Computed properties of Ga4Al3InSb8 (R3m)

This crystal was modelled from GaAlSb2 (R3m) by replacing 25% of the Al by In in an ordered pattern.

How was it computed?
The DFT code relaxed the cell in LDA, with the DFT code's soft PAW datasets, plane waves to 420 eV, Gaussian smearing of 0.02 eV. That geometry also served for the hybrid HSE06. A copy was also relaxed with the machine-learned potential SevenNet-l3i5.

Computing times, on virtual CPUs of a shared Intel Xeon (Granite Rapids) server
Method | k-points | One run
LDA | 4×4×4 | 4.5 min on 1 CPU
r2SCAN | 4×4×4 | 2.5 min on 1 CPU
HSE06 | 2×2×2 | 6.7 min on 2 CPUs
SevenNet-l3i5 | n/a | under 1 s on 1 CPU
One run is the wall time to compute the 16-atom cell from scratch, at fixed geometry with those k-points, plus any analysis of its bands, orbitals and charges, which differs between methods.

What does the calculation predict?
Property | LDA | HSE06 | SevenNet-l3i5
Band gap (eV) | 0.11 | 1.01 | n/a
Formation energy (eV/atom) | −0.118 | n/a | −0.141
Volume per atom (Å³) | 28.68 | n/a | 30.74
Bulk modulus (GPa) | n/a | n/a | 34

The LDA gap is so narrow that the bands may be crossed or inverted.

What is known of its stability?
At 0 K, SevenNet-l3i5 finds no imaginary vibration at the zone centre.

Where are the atoms?
The crystal is trigonal (R3m). Its primitive cell in extended XYZ format, in Å:
16
Lattice="-4.3266 -2.498 7.0754 -4.3266 2.498 -7.0754 0 -4.996 -7.0754" pbc="T T T"
In -4.327 -2.498 7.067
Al -6.485 -3.744 0.003
Al -2.168 -3.744 0.003
Al -4.327 -0.006 0.003
Ga -4.327 -2.498 -3.534
Ga -2.164 -1.25 3.538
Ga -6.489 -1.25 3.538
Ga -4.327 -4.995 3.538
Sb -4.327 -2.498 -11.415
Sb -2.164 -1.249 -4.409
Sb -6.49 -1.249 -4.409
Sb -4.327 -4.996 -4.409
Sb -4.327 -2.498 -0.895
Sb -6.418 -3.706 -7.998
Sb -2.235 -3.706 -7.998
Sb -4.327 -0.083 -7.998

Al has 4 Sb at 2.63 to 2.66 Å; In has 4 Sb at 2.74 Å; Ga has 4 Sb at 2.62 to 2.65 Å.